TiRh5Zn2 (I4/mmm)

The starting structure is a calculated one from the Alexandria database (agm005961469).

How was it computed?
The geometry is from r2SCAN (our DFT code, 500 eV cutoff) under symmetry constraints. Single-point runs followed with the hybrid HSE06 (our DFT code). Values from PBEsol (our DFT code) and the machine-learned potential MACE-MPA-0 follow a separate relaxation.

Computing times, on virtual CPUs of a shared AMD EPYC server
Method | k-points | One run
r2SCAN (our DFT code) | 10×10×10 | 82 s on 1 CPU
r2SCAN (VASP) | 10×10×10 | not given
PBEsol (our DFT code) | 10×10×10 | 58 s on 1 CPU
r2SCAN (our DFT code, second run) | 10×10×10 | 46 s on 1 CPU
HSE06 (our DFT code) | 10×10×10 | 36 s on 16 CPUs
HSE12 (our DFT code) | 10×10×10 | 40 s on 16 CPUs
MACE-MPA-0 | n/a | under 1 s on 1 CPU
One run is the wall time to compute the 8-atom cell from scratch, at fixed geometry with those k-points, plus any analysis of its bands, orbitals and charges, which differs between methods.

HSE06 tends to make a metal's bands too wide and its moments too large, so a GGA is often nearer to measurement. The density of states is a broadened average over interpolated bands, and can be 20% or more from the value at the Fermi level itself.

Where are the atoms?
The crystal is tetragonal (I4/mmm). Its primitive cell in POSCAR format:
TiRh5Zn2
1.0
0 -3.9489 0
-3.9489 0 0
-1.9745 -1.9745 -7.0137
Ti Zn Rh
1 2 5
Direct
0 0 0
0.2494 0.2494 0.5011
0.7506 0.7506 0.4989
0.5 0.5 0
0.6279 0.1279 0.7441
0.3721 0.8721 0.2559
0.1279 0.6279 0.7441
0.8721 0.3721 0.2559

What does the calculation predict?
Property | r2SCAN | HSE06 | PBEsol | MACE-MPA-0
Formation energy (eV/atom) | −0.532 | n/a | −0.489 | −0.474
Volume per atom (Å³) | 13.67 | n/a | 13.47 | 14.20
Bulk modulus (GPa) | n/a | n/a | 225 | 186
Density of states at E_F (states/eV per atom) | 0.50 | 0.35 | 0.56 | n/a
Shear modulus (GPa) | n/a | n/a | 107 | 78
Debye temperature from elasticity (K) | n/a | n/a | 442 | 383
Highest phonon at Γ (cm⁻¹) | n/a | n/a | 255 | 213

It has no band gap in r2SCAN, and the states at the Fermi level are mainly Rh d. It has none in HSE06 or HSE12 either.

What is known of its stability?
At 0 K, PBEsol finds no imaginary vibration at the zone centre.